Relaxed structures: Cu3Ge

Films of Cu3Ge with (100) faces were cut to different thicknesses. Each has the bulk's composition, and bare surfaces. The in-plane lattice was held at the bulk's, and all atoms relaxed.

The (100) surface of Cu3Ge (Pmmn), 4.2 Å film, relaxed in r2SCAN (VASP):
8
Lattice="5.2454 0 0 0 4.5225 0 0 0 15.0815" pbc="T T F"
Ge 2.623 3.679 6.428
Cu 1.303 1.456 6.521
Cu 3.942 1.456 6.521
Cu 0 3.74 6.481
Cu 2.623 0.782 8.6
Cu 1.319 3.066 8.561
Cu 3.926 3.066 8.561
Ge 0 0.843 8.653

The (100) surface of Cu3Ge (Pmmn), 4.2 Å film, relaxed in PBEsol (VASP):
8
Lattice="5.2212 0 0 0 4.5087 0 0 0 15.0815" pbc="T T F"
Ge 2.611 3.691 6.446
Cu 1.295 1.471 6.511
Cu 3.926 1.471 6.511
Cu 0 3.743 6.496
Ge 0 0.817 8.636
Cu 2.611 0.765 8.586
Cu 1.315 3.037 8.57
Cu 3.906 3.037 8.57

The (100) surface of Cu3Ge (Pmmn), 6.2 Å film, relaxed in r2SCAN (VASP):
12
Lattice="5.2454 0 0 0 4.5225 0 0 0 17.163" pbc="T T F"
Ge 2.623 3.765 6.347
Cu 1.33 1.515 6.498
Cu 3.915 1.515 6.498
Cu 0 3.762 6.503
Cu 2.623 0.696 8.581
Ge 0 0.809 8.581
Cu 1.359 3.011 8.581
Cu 3.887 3.011 8.581
Cu 1.33 1.515 10.665
Cu 3.915 1.515 10.665
Cu 0 3.762 10.66
Ge 2.623 3.765 10.816

The (100) surface of Cu3Ge (Pmmn), 6.2 Å film, relaxed in PBEsol (VASP):
12
Lattice="5.2212 0 0 0 4.5087 0 0 0 17.163" pbc="T T F"
Ge 2.611 3.758 6.367
Cu 1.319 1.509 6.502
Cu 3.902 1.509 6.502
Cu 0 3.748 6.51
Cu 2.611 0.701 8.581
Ge 0 0.802 8.581
Cu 1.351 3.003 8.581
Cu 3.871 3.003 8.581
Cu 1.319 1.509 10.661
Cu 3.902 1.509 10.661
Cu 0 3.748 10.653
Ge 2.611 3.758 10.796

The (100) surface of Cu3Ge (Pmmn), 8.3 Å film, relaxed in r2SCAN (VASP):
16
Lattice="5.2454 0 0 0 4.5225 0 0 0 19.2445" pbc="T T F"
Ge 2.623 3.752 6.395
Cu 1.33 1.509 6.508
Cu 3.916 1.509 6.508
Cu 0 3.743 6.495
Ge 0 0.807 8.517
Cu 2.623 0.721 8.611
Cu 1.348 3.014 8.586
Cu 3.898 3.014 8.586
Cu 0 3.801 10.633
Cu 1.275 1.508 10.659
Cu 3.97 1.508 10.659
Ge 2.623 3.716 10.727
Cu 2.623 0.779 12.75
Cu 1.293 3.014 12.736
Cu 3.952 3.014 12.736
Ge 0 0.77 12.85

The (100) surface of Cu3Ge (Pmmn), 8.3 Å film, relaxed in PBEsol (VASP):
16
Lattice="5.2212 0 0 0 4.5087 0 0 0 19.2445" pbc="T T F"
Ge 2.611 3.742 6.409
Cu 1.316 1.503 6.502
Cu 3.905 1.503 6.502
Cu 0 3.732 6.496
Ge 0 0.79 8.523
Cu 2.611 0.729 8.599
Cu 1.338 3.005 8.592
Cu 3.883 3.005 8.592
Cu 0 3.78 10.646
Cu 1.273 1.504 10.653
Cu 3.949 1.504 10.653
Ge 2.611 3.719 10.722
Cu 2.611 0.777 12.748
Cu 1.294 3.006 12.742
Cu 3.927 3.006 12.742
Ge 0 0.767 12.835

The (100) surface of Cu3Ge (Pmmn), 10.4 Å film, relaxed in r2SCAN (VASP):
20
Lattice="5.2454 0 0 0 4.5225 0 0 0 21.3259" pbc="T T F"
Ge 2.623 3.763 6.348
Cu 1.332 1.517 6.474
Cu 3.914 1.517 6.474
Cu 0 3.761 6.478
Ge 0 0.803 8.537
Cu 2.623 0.721 8.576
Cu 1.341 3.009 8.559
Cu 3.904 3.009 8.559
Cu 1.305 1.519 10.663
Cu 3.941 1.519 10.663
Ge 2.623 3.727 10.663
Cu 0 3.769 10.663
Cu 2.623 0.721 12.75
Ge 0 0.803 12.789
Cu 1.341 3.009 12.767
Cu 3.904 3.009 12.767
Cu 0 3.761 14.848
Cu 1.332 1.517 14.852
Cu 3.914 1.517 14.852
Ge 2.623 3.763 14.978

The (100) surface of Cu3Ge (Pmmn), 10.4 Å film, relaxed in PBEsol (VASP):
20
Lattice="5.2212 0 0 0 4.5087 0 0 0 21.3259" pbc="T T F"
Ge 2.611 3.753 6.373
Cu 1.319 1.511 6.486
Cu 3.902 1.511 6.486
Cu 0 3.746 6.493
Ge 0 0.788 8.546
Cu 2.611 0.729 8.575
Cu 1.335 3.001 8.572
Cu 3.886 3.001 8.572
Cu 1.299 1.515 10.663
Cu 3.922 1.515 10.663
Cu 0 3.749 10.663
Ge 2.611 3.736 10.663
Cu 2.611 0.729 12.751
Ge 0 0.788 12.78
Cu 1.335 3.001 12.754
Cu 3.886 3.001 12.754
Cu 1.319 1.511 14.84
Cu 3.902 1.511 14.84
Cu 0 3.746 14.833
Ge 2.611 3.753 14.953
